Computed properties of Ca3SnPb2Te6 (C2/m)

This crystal was modelled from CaSnTe2 (P4/mmm) by replacing 66.7% of the Sn by Pb in an ordered pattern.

How was it computed?
The geometry is from HSE06 (our DFT code, 420 eV cutoff) under symmetry constraints. Values from r2SCAN (our DFT code) and the machine-learned potential PET-OMat-S follow a separate relaxation.

Computing times, on virtual CPUs of a shared AMD EPYC server
Method | k-points | One run
HSE06 (our DFT code) | 5×5×3 | 69 s on 6 CPUs
r2SCAN (our DFT code) | 5×5×3 | 2.1 min on 1 CPU
r2SCAN-L (VASP) | 5×5×3 | not given
r2SCANh+SOC (our DFT code) | 3×3×2 | 2.9 min on 8 CPUs
PET-OMat-S | n/a | under 1 s on 1 CPU
One run is the wall time to compute the 12-atom cell from scratch, at fixed geometry with those k-points, plus any analysis of its bands, orbitals and charges, which differs between methods. Semilocal runs correct the energies, forces and stresses of r2SCANh+SOC (our DFT code) for a coarse k-mesh, and a single run's time leaves them out.

Spin-orbit coupling is left out of the properties listed below, though the crystal holds Pb and Te.

What does the calculation predict?
Property | Method and value
Band gap (eV) | HSE06 gives 1.03, r2SCAN gives 0.94
Formation energy (eV/atom) | HSE06 gives −1.121, r2SCAN gives −1.170, PET-OMat-S gives −1.014
Volume per atom (Å³) | HSE06 gives 33.24, r2SCAN gives 33.40, PET-OMat-S gives 33.76
Bulk modulus (GPa) | PET-OMat-S gives 40

In HSE06 the gap is direct in this ordered cell. Local-orbital LDA in the program CP2K disagrees on the band gap, giving 0.58 eV. PBEsol in our DFT code disagrees on the band gap, giving 0.63 eV.

What is known of its stability?
At 0 K, PBEsol in our DFT code finds no imaginary vibration at the zone centre.

Where are the atoms?
The crystal is monoclinic (C2/m). Its primitive cell in extended XYZ format, in Å:
12
Lattice="4.5438 -4.5438 0 -4.5459 -0.0022 -6.4317 4.5501 4.5501 -6.4331" pbc="T T T"
Ca 4.548 0.005 -12.859
Ca 0.001 0.001 -6.432
Ca 4.547 0.003 -6.439
Pb 2.28 -2.264 -3.199
Pb 2.268 2.268 -3.234
Sn 2.276 2.276 -9.649
Te 4.548 0.004 -9.649
Te -0.032 -0.032 -3.212
Te 0.033 0.033 -9.652
Te 2.273 -2.271 -6.432
Te 2.274 2.274 -6.477
Te 2.277 2.277 -12.82